Relaxed structures: Al4InGaP4As2

A uniaxial stress strained Al4InGaP4As2 along [001]. Positive strain is tensile. Indices refer to the conventional cell of the ordered crystal (Cm). The atoms and the rest of the lattice relaxed, so that the only stress is the imposed one.

Al4InGaP4As2 (Cm), relaxed in r2SCAN (VASP):
{"group": "Cm", "cell": {"a": 20.598, "b": 3.963, "c": 6.868, "beta": 109.41}, "sites": [["Al", "2a", 0.1638, 0, 0.4969], ["Al", "2a", 0.3335, 0.5, 0.4956], ["Al", "2a", 0.3363, 0, 0.0077], ["Al", "2a", 0.4991, 0.5, 0.0077], ["As", "2a", 0.2907, 0, 0.6258], ["As", "2a", 0.4597, 0.5, 0.6274], ["Ga", "2a", 0.001, 0.5, 0.4931], ["In", "2a", 0.1665, 0.5, 0.9984], ["P", "2a", 0.1202, 0, 0.1354], ["P", "2a", 0.1229, 0.5, 0.6073], ["P", "2a", 0.2979, 0.5, 0.1301], ["P", "2a", 0.4584, 0, 0.1246]]}

Al4InGaP4As2 (Cm), +1.5% uniaxial strain along [001], relaxed in r2SCAN (VASP):
{"group": "Cm", "cell": {"a": 20.559, "b": 3.945, "c": 6.971, "beta": 109.53}, "sites": [["Al", "2a", 0.1638, 0, 0.8315], ["Al", "2a", 0.3334, 0.5, 0.172], ["Al", "2a", 0.336, 0, 0.6649], ["Al", "2a", 0.4989, 0.5, 0.9909], ["As", "2a", 0.291, 0, 0.9553], ["As", "2a", 0.46, 0.5, 0.2919], ["Ga", "2a", 0.0008, 0.5, 0.5096], ["In", "2a", 0.1661, 0.5, 0.3352], ["P", "2a", 0.1204, 0, 0.1044], ["P", "2a", 0.1231, 0.5, 0.638], ["P", "2a", 0.298, 0.5, 0.4648], ["P", "2a", 0.4585, 0, 0.7916]]}

Al4InGaP4As2 (Cm), +1.5% uniaxial strain along [001], relaxed in PBEsol (VASP):
{"group": "Cm", "cell": {"a": 20.534, "b": 3.942, "c": 6.963, "beta": 109.54}, "sites": [["Al", "2a", 0.1638, 0, 0.831], ["Al", "2a", 0.3332, 0.5, 0.1721], ["Al", "2a", 0.3361, 0, 0.6645], ["Al", "2a", 0.499, 0.5, 0.9911], ["As", "2a", 0.2911, 0, 0.9547], ["As", "2a", 0.4601, 0.5, 0.2927], ["Ga", "2a", 0.0008, 0.5, 0.5099], ["In", "2a", 0.166, 0.5, 0.3354], ["P", "2a", 0.1208, 0, 0.1054], ["P", "2a", 0.1229, 0.5, 0.6371], ["P", "2a", 0.2976, 0.5, 0.4646], ["P", "2a", 0.4587, 0, 0.7914]]}

Al4InGaP4As2 (Cm), +3% uniaxial strain along [001], relaxed in r2SCAN (VASP):
{"group": "Cm", "cell": {"a": 20.507, "b": 3.929, "c": 7.074, "beta": 109.57}, "sites": [["Al", "2a", 0.1638, 0, 0.8321], ["Al", "2a", 0.3332, 0.5, 0.1728], ["Al", "2a", 0.3358, 0, 0.665], ["Al", "2a", 0.4988, 0.5, 0.9912], ["As", "2a", 0.2914, 0, 0.9552], ["As", "2a", 0.4603, 0.5, 0.2918], ["Ga", "2a", 0.0006, 0.5, 0.5101], ["In", "2a", 0.1656, 0.5, 0.3355], ["P", "2a", 0.1207, 0, 0.1037], ["P", "2a", 0.1233, 0.5, 0.6375], ["P", "2a", 0.298, 0.5, 0.4642], ["P", "2a", 0.4585, 0, 0.7911]]}

Al4InGaP4As2 (Cm), +3% uniaxial strain along [001], relaxed in PBEsol (VASP):
{"group": "Cm", "cell": {"a": 20.476, "b": 3.925, "c": 7.066, "beta": 109.57}, "sites": [["Al", "2a", 0.1637, 0, 0.8318], ["Al", "2a", 0.3331, 0.5, 0.1729], ["Al", "2a", 0.3358, 0, 0.6646], ["Al", "2a", 0.4988, 0.5, 0.9914], ["As", "2a", 0.2915, 0, 0.9547], ["As", "2a", 0.4604, 0.5, 0.2925], ["Ga", "2a", 0.0006, 0.5, 0.5104], ["In", "2a", 0.1656, 0.5, 0.3358], ["P", "2a", 0.1209, 0, 0.1048], ["P", "2a", 0.1231, 0.5, 0.6366], ["P", "2a", 0.2977, 0.5, 0.4639], ["P", "2a", 0.4588, 0, 0.7906]]}

Al4InGaP4As2 (Cm), +4.5% uniaxial strain along [001], relaxed in r2SCAN (VASP):
{"group": "Cm", "cell": {"a": 20.457, "b": 3.914, "c": 7.177, "beta": 109.65}, "sites": [["Al", "2a", 0.1637, 0, 0.8327], ["Al", "2a", 0.3331, 0.5, 0.1731], ["Al", "2a", 0.3355, 0, 0.6647], ["Al", "2a", 0.4986, 0.5, 0.9914], ["As", "2a", 0.2917, 0, 0.9551], ["As", "2a", 0.4605, 0.5, 0.2919], ["Ga", "2a", 0.0005, 0.5, 0.5107], ["In", "2a", 0.1652, 0.5, 0.3358], ["P", "2a", 0.1209, 0, 0.1033], ["P", "2a", 0.1235, 0.5, 0.6372], ["P", "2a", 0.2981, 0.5, 0.4634], ["P", "2a", 0.4586, 0, 0.7907]]}

Al4InGaP4As2 (Cm), +4.5% uniaxial strain along [001], relaxed in PBEsol (VASP):
{"group": "Cm", "cell": {"a": 20.422, "b": 3.909, "c": 7.169, "beta": 109.64}, "sites": [["Al", "2a", 0.1636, 0, 0.8326], ["Al", "2a", 0.3329, 0.5, 0.1734], ["Al", "2a", 0.3356, 0, 0.6645], ["Al", "2a", 0.4986, 0.5, 0.9916], ["As", "2a", 0.2918, 0, 0.9545], ["As", "2a", 0.4606, 0.5, 0.2924], ["Ga", "2a", 0.0005, 0.5, 0.5108], ["In", "2a", 0.1652, 0.5, 0.3362], ["P", "2a", 0.1212, 0, 0.1045], ["P", "2a", 0.1234, 0.5, 0.6363], ["P", "2a", 0.2977, 0.5, 0.4631], ["P", "2a", 0.4589, 0, 0.79]]}

Al4InGaP4As2 (Cm), +4.5% uniaxial strain along [001], other dimensions held, relaxed in r2SCAN (VASP):
{"group": "Cm", "cell": {"a": 20.702, "b": 3.963, "c": 7.177, "beta": 110.21}, "sites": [["Al", "2a", 0.1636, 0, 0.4943], ["Al", "2a", 0.333, 0.5, 0.4935], ["Al", "2a", 0.3359, 0, 0.007], ["Al", "2a", 0.499, 0.5, 0.0065], ["As", "2a", 0.2914, 0, 0.6283], ["As", "2a", 0.4602, 0.5, 0.6291], ["Ga", "2a", 0.0004, 0.5, 0.4907], ["In", "2a", 0.1655, 0.5, 0.9945], ["P", "2a", 0.121, 0, 0.1379], ["P", "2a", 0.1233, 0.5, 0.609], ["P", "2a", 0.2981, 0.5, 0.1327], ["P", "2a", 0.4588, 0, 0.1265]]}

Al4InGaP4As2 (Cm), +4.5% uniaxial strain along [001], other dimensions held, relaxed in PBEsol (VASP):
{"group": "Cm", "cell": {"a": 20.676, "b": 3.961, "c": 7.169, "beta": 110.19}, "sites": [["Al", "2a", 0.1635, 0, 0.4943], ["Al", "2a", 0.3329, 0.5, 0.4929], ["Al", "2a", 0.3358, 0, 0.0072], ["Al", "2a", 0.4988, 0.5, 0.0063], ["As", "2a", 0.2915, 0, 0.6289], ["As", "2a", 0.4604, 0.5, 0.6287], ["Ga", "2a", 0.0006, 0.5, 0.4908], ["In", "2a", 0.1654, 0.5, 0.9942], ["P", "2a", 0.1211, 0, 0.1372], ["P", "2a", 0.1232, 0.5, 0.6097], ["P", "2a", 0.2977, 0.5, 0.1322], ["P", "2a", 0.459, 0, 0.1278]]}
